Relaxed structures: SnGe2Te3

In SnGe2Te3, one Sn atom in 4 was replaced by In, Sb or Bi. All runs used one cell of 24 atoms, in which the atoms and the lattice relaxed.

SnGe2Te3 (Cm), relaxed in r2SCAN (VASP):
{"group": "Cm", "cell": {"a": 7.853, "b": 4.282, "c": 10.59, "beta": 92.21}, "sites": [["Ge", "2a", 0.1529, 0.5, 0.3281], ["Ge", "2a", 0.4867, 0.5, 0.0094], ["Sn", "2a", 0.3364, 0, 0.6685], ["Te", "2a", 0.0367, 0, 0.4777], ["Te", "2a", 0.2029, 0.5, 0.8375], ["Te", "2a", 0.3684, 0, 0.1577]]}

In substituting for Sn in SnGe2Te3 (Cm), 1 in 4, relaxed in r2SCAN (VASP):
24
Lattice="0 -8.4817 0 -7.8381 -4.2409 -0.0419 0.4231 4.2409 -10.5816" pbc="T T T"
Ge 0.361 -4.241 -10.557
Ge -3.616 -6.355 -10.512
Ge -3.616 -2.127 -10.512
Ge 0.318 0 -10.475
Te -4.6 -4.241 -8.912
Te -0.687 -2.136 -8.91
Te -4.601 0 -8.923
Te -0.687 2.136 -8.91
Ge -6.373 -6.377 -7.161
Ge -6.373 -2.104 -7.161
Ge -2.428 -4.241 -7.099
Ge -2.422 0 -7.144
Te -7.356 -8.482 -5.574
Te -7.33 -4.241 -5.552
Te -3.417 -6.388 -5.51
Te -3.417 -2.094 -5.51
In -5.022 -8.482 -3.602
Sn -1.125 -6.357 -3.517
Sn -5.07 -4.241 -3.527
Sn -1.125 -2.124 -3.517
Te -6.181 -10.599 -1.743
Te -2.263 -8.482 -1.742
Te -6.181 -6.364 -1.743
Te -2.252 -4.241 -1.709

In substituting for Sn in SnGe2Te3 (Cm), 1 in 4, relaxed in PBE (GPAW):
24
Lattice="0 -8.5565 0 -7.6572 -4.2783 -0.0954 0.3418 4.2783 -10.6898" pbc="T T T"
Ge -3.544 -6.41 -10.643
Ge -3.544 -2.146 -10.643
Ge 0.318 0 -10.578
Te -4.591 -4.278 -9.041
Te -0.759 -2.141 -9.006
Te -4.585 0 -9.044
Te -0.759 2.141 -9.006
Ge -6.21 -6.42 -7.279
Ge -6.21 -2.137 -7.279
Ge -2.344 0 -7.26
Ge -2.333 -4.278 -7.182
Te -7.297 -8.557 -5.701
Te -7.244 -4.278 -5.667
Te -3.421 -6.435 -5.617
Te -3.421 -2.122 -5.617
In -4.955 -8.557 -3.667
Sn -1.128 -6.413 -3.561
Sn -4.952 -4.278 -3.61
Sn -1.128 -2.144 -3.561
Te -6.103 -10.708 -1.772
Te -6.103 -6.405 -1.772
Te -2.277 -8.557 -1.746
Te -2.251 -4.278 -1.721
Ge -0.003 0 -0.005

Sb substituting for Sn in SnGe2Te3 (Cm), 1 in 4, relaxed in r2SCAN (VASP) (doubtful):
24
Lattice="0 -8.5337 0 -7.758 -4.2668 -0.036 0.4279 4.2668 -10.6158" pbc="T T T"
Ge -3.522 -6.39 -10.508
Ge 0.344 -4.267 -10.518
Ge -3.522 -2.143 -10.508
Ge 0.376 0 -10.51
Te -4.539 -4.267 -8.962
Te -0.679 -2.139 -8.961
Te -4.558 0 -8.988
Te -0.679 2.139 -8.961
Ge -6.283 -6.391 -7.16
Ge -6.283 -2.142 -7.16
Ge -2.335 -4.267 -7.103
Ge -2.387 0 -7.148
Te -7.314 -8.534 -5.619
Te -3.402 -6.418 -5.554
Te -7.27 -4.267 -5.598
Te -3.402 -2.116 -5.554
Sn -4.966 -4.267 -3.578
Sb -5.013 -8.534 -3.496
Sn -1.136 -6.397 -3.52
Sn -1.136 -2.136 -3.52
Te -6.117 -10.672 -1.758
Te -2.286 -8.534 -1.756
Te -6.117 -6.396 -1.758
Te -2.238 -4.267 -1.737

Sb substituting for Sn in SnGe2Te3 (Cm), 1 in 4, relaxed in PBE (GPAW):
24
Lattice="0 -8.5948 0 -7.7211 -4.2974 -0.0723 0.3762 4.2974 -10.6005" pbc="T T T"
Ge -3.523 -6.443 -10.539
Ge 0.332 -4.297 -10.514
Ge -3.523 -2.152 -10.539
Ge 0.356 0 -10.504
Te -4.582 -4.297 -8.956
Te -4.602 0 -8.992
Te -0.741 -2.161 -8.926
Te -0.741 2.161 -8.926
Ge -6.232 -6.428 -7.192
Ge -6.232 -2.166 -7.192
Ge -2.369 0 -7.179
Ge -2.336 -4.297 -7.142
Te -7.29 -8.595 -5.612
Te -3.446 -6.468 -5.559
Te -7.288 -4.297 -5.615
Te -3.446 -2.127 -5.559
Sn -4.961 -4.297 -3.601
Sb -4.991 -8.595 -3.55
Sn -1.143 -6.44 -3.532
Sn -1.143 -2.155 -3.532
Te -6.139 -10.738 -1.763
Te -6.139 -6.452 -1.763
Te -2.311 -8.595 -1.743
Te -2.271 -4.297 -1.708

Bi substituting for Sn in SnGe2Te3 (Cm), 1 in 4, relaxed in r2SCAN (VASP):
24
Lattice="0 -8.5761 0 -7.8023 -4.288 -0.0388 0.4258 4.288 -10.5723" pbc="T T T"
Ge -3.577 -6.443 -10.486
Ge 0.369 -4.288 -10.484
Ge -3.577 -2.133 -10.486
Ge 0.337 0 -10.468
Te -4.573 -4.288 -8.919
Te -0.695 -2.145 -8.897
Te -4.571 0 -8.923
Te -0.695 2.145 -8.897
Ge -6.331 -6.403 -7.155
Ge -2.381 -4.288 -7.152
Ge -6.331 -2.173 -7.155
Ge -2.375 0 -7.137
Te -7.328 -8.576 -5.597
Te -3.4 -6.441 -5.529
Te -7.304 -4.288 -5.549
Te -3.4 -2.135 -5.529
Bi -5.02 -8.576 -3.562
Sn -1.134 -6.423 -3.517
Sn -5.012 -4.288 -3.539
Sn -1.134 -2.153 -3.517
Te -6.188 -10.76 -1.703
Te -2.249 -8.576 -1.74
Te -6.188 -6.393 -1.703
Te -2.254 -4.288 -1.711

Bi substituting for Sn in SnGe2Te3 (Cm), 1 in 4, relaxed in PBE (GPAW):
24
Lattice="0 -8.6086 0 -7.7444 -4.3043 -0.0716 0.3784 4.3043 -10.6313" pbc="T T T"
Ge -3.545 -6.466 -10.572
Ge -3.545 -2.142 -10.572
Ge 0.344 -4.304 -10.519
Ge 0.339 0 -10.539
Te -4.6 -4.304 -8.991
Te -4.602 0 -8.996
Te -0.747 -2.156 -8.943
Te -0.747 2.156 -8.943
Ge -6.259 -6.432 -7.224
Ge -2.355 -4.304 -7.214
Ge -6.259 -2.177 -7.224
Ge -2.362 0 -7.199
Te -7.331 -8.609 -5.658
Te -3.433 -6.467 -5.586
Te -7.3 -4.304 -5.619
Te -3.433 -2.142 -5.586
Bi -4.999 -8.609 -3.586
Sn -4.983 -4.304 -3.599
Sn -1.137 -6.45 -3.545
Sn -1.137 -2.159 -3.545
Te -6.177 -10.792 -1.731
Te -2.28 -8.609 -1.732
Te -6.177 -6.426 -1.731
Te -2.273 -4.304 -1.711
